Computed properties of In3GaTeSe3 (Cm)

The starting structure is that of InSe (R3m), with 1/4 of the In replaced by Ga and 1/4 of the Se replaced by Te in one ordered arrangement.

The geometry is from PBE+D3(BJ) (GPAW, 550 eV cutoff) under symmetry constraints. Single-point runs followed with the hybrid HSE06@PBE (GPAW).

Computing times, on virtual CPUs of a shared server
Method | k-points | One run
PBE+D3(BJ) (GPAW) | 6×4×6 | 3.7 min on 4 CPUs
HSE06@PBE (GPAW) | 4×2×4 | 8.4 min on 2 CPUs
One run is the wall time to compute the 8-atom cell from scratch, at fixed geometry with those k-points, plus any analysis of its bands, orbitals and charges, which differs between methods.

Spin-orbit coupling is left out of the properties listed below, though the crystal holds Te.

The crystal is monoclinic (Cm). Its primitive cell in extended XYZ format, in Å:
8
Lattice="0 4.0279 0 -0.9723 0 6.9244 8.4407 -2.014 -0.0707" pbc="T T T"
Ga 2.772 0 0.35
Se 6.898 2.014 1.989
Se 6.415 0 5.573
Se 3.048 2.014 6.378
In -0.821 0 6.918
In 2.195 2.014 3.866
In 7.914 0 3.383
Te 3.832 0 2.795

Band gap (eV): PBE+D3(BJ) gives 0.31, HSE06@PBE gives 0.88
Formation energy (eV/atom): PBE+D3(BJ) gives −0.429
Volume per atom (Å³): PBE+D3(BJ) gives 29.39
Harmonic-mean electron mass (m_e): PBE+D3(BJ) gives 0.070
Harmonic-mean hole mass (m_e): PBE+D3(BJ) gives 0.11

In PBE+D3(BJ) the gap is direct; the conduction edge is mainly In s, Ga s and Se p.